Relaxed structures: WP2

Biaxial strain was applied to WP2 in the (001) plane. Positive strain is tensile. The atoms and the rest of the lattice relaxed, so that the only stress is the imposed one.

WP2 (Cmc21), -2.4% biaxial strain in the (001) plane, relaxed in PBE (VASP):
{"group": "Cmc2_1", "cell": {"a": 3.112, "b": 10.944, "c": 5.092}, "sites": [["P", "4a", 0, 0.071, 0.8817], ["P", "4a", 0, 0.2014, 0.1998], ["W", "4a", 0, 0.4066, 0.0015]]}

WP2 (Cmc21), -1.2% biaxial strain in the (001) plane, relaxed in PBE (VASP):
{"group": "Cmc2_1", "cell": {"a": 3.15, "b": 11.078, "c": 5.046}, "sites": [["P", "4a", 0, 0.0703, 0.1176], ["P", "4a", 0, 0.2016, 0.8002], ["W", "4a", 0, 0.4067, 0.9992]]}

WP2 (Cmc21), +1.2% biaxial strain in the (001) plane, relaxed in PBE (VASP):
{"group": "Cmc2_1", "cell": {"a": 3.227, "b": 11.347, "c": 4.962}, "sites": [["P", "4a", 0, 0.0692, 0.1166], ["P", "4a", 0, 0.2017, 0.7999], ["W", "4a", 0, 0.4068, 0.0005]]}

WP2 (Cmc21), +2.4% biaxial strain in the (001) plane, relaxed in PBE (VASP):
{"group": "Cmc2_1", "cell": {"a": 3.265, "b": 11.482, "c": 4.924}, "sites": [["P", "4a", 0, 0.0689, 0.1165], ["P", "4a", 0, 0.2015, 0.7995], ["W", "4a", 0, 0.407, 0.001]]}

WP2 (Cmc21), +2.4% biaxial strain in the (001) plane, other dimensions held, relaxed in PBE (VASP):
{"group": "Cmc2_1", "cell": {"a": 3.265, "b": 11.482, "c": 5.003}, "sites": [["P", "4a", 0, 0.0684, 0.1169], ["P", "4a", 0, 0.2004, 0.8], ["W", "4a", 0, 0.4068, 0.0001]]}
